Relaxed structures: Ga2SSeTe

In Ga2SSeTe, every Ga atom was replaced by Al or In. Each began in the structure of Ga2SSeTe, and the atoms and the lattice relaxed within its symmetry.

Ga2SSeTe (Cm), relaxed in PBEsol (our DFT code):
{"group": "Cm", "cell": {"a": 12.658, "b": 3.9, "c": 5.68, "beta": 113.78}, "sites": [["Ga", "2a", 0.1659, 0, 0.1408], ["Ga", "2a", 0.3432, 0.5, 0.8478], ["S", "2a", 0.3376, 0, 0.0873], ["Se", "2a", 0.004, 0, 0.7428], ["Te", "2a", 0.1492, 0.5, 0.4312]]}

Ga2SSeTe (Cm), relaxed in LDA (CP2K):
{"group": "Cm", "cell": {"a": 12.568, "b": 3.872, "c": 5.604, "beta": 114.03}, "sites": [["Ga", "2a", 0.1664, 0, 0.1402], ["Ga", "2a", 0.3433, 0.5, 0.8487], ["S", "2a", 0.3396, 0, 0.0927], ["Se", "2a", 0.003, 0, 0.7376], ["Te", "2a", 0.1477, 0.5, 0.4307]]}

In2SSeTe (Cm), relaxed in PBEsol (our DFT code):
{"group": "Cm", "cell": {"a": 13.368, "b": 4.14, "c": 5.911, "beta": 113.61}, "sites": [["In", "2a", 0.1649, 0, 0.1428], ["In", "2a", 0.3443, 0.5, 0.8445], ["S", "2a", 0.3441, 0, 0.1011], ["Se", "2a", 0.0052, 0, 0.7232], ["Te", "2a", 0.1415, 0.5, 0.4385]]}

In2SSeTe (Cm), relaxed in LDA (CP2K):
{"group": "Cm", "cell": {"a": 13.278, "b": 4.105, "c": 5.818, "beta": 114.03}, "sites": [["In", "2a", 0.1655, 0, 0.1413], ["In", "2a", 0.3445, 0.5, 0.8461], ["S", "2a", 0.3468, 0, 0.1093], ["Se", "2a", 0.0035, 0, 0.7156], ["Te", "2a", 0.1396, 0.5, 0.4376]]}

Al2SSeTe (Cm), held on the lattice of Ga2SSeTe, relaxed in r2SCAN (our DFT code):
{"group": "Cm", "cell": {"a": 12.823, "b": 3.934, "c": 5.785, "beta": 113.94}, "sites": [["Al", "2a", 0.1653, 0, 0.139], ["Al", "2a", 0.3446, 0.5, 0.8554], ["S", "2a", 0.3288, 0, 0.0662], ["Se", "2a", 0.003, 0, 0.7603], ["Te", "2a", 0.1584, 0.5, 0.4291]]}

Al2SSeTe (Cm), held on the lattice of Ga2SSeTe, relaxed in PBEsol (our DFT code):
{"group": "Cm", "cell": {"a": 12.658, "b": 3.9, "c": 5.68, "beta": 113.78}, "sites": [["Al", "2a", 0.1649, 0, 0.1379], ["Al", "2a", 0.3451, 0.5, 0.8549], ["S", "2a", 0.334, 0, 0.0785], ["Se", "2a", 0.0031, 0, 0.7469], ["Te", "2a", 0.153, 0.5, 0.4318]]}

Al2SSeTe (Cm), held on the lattice of Ga2SSeTe, relaxed in LDA (CP2K):
{"group": "Cm", "cell": {"a": 12.569, "b": 3.872, "c": 5.604, "beta": 114.02}, "sites": [["Al", "2a", 0.1651, 0, 0.1377], ["Al", "2a", 0.3453, 0.5, 0.8551], ["S", "2a", 0.3352, 0, 0.0825], ["Se", "2a", 0.0024, 0, 0.7435], ["Te", "2a", 0.152, 0.5, 0.4311]]}
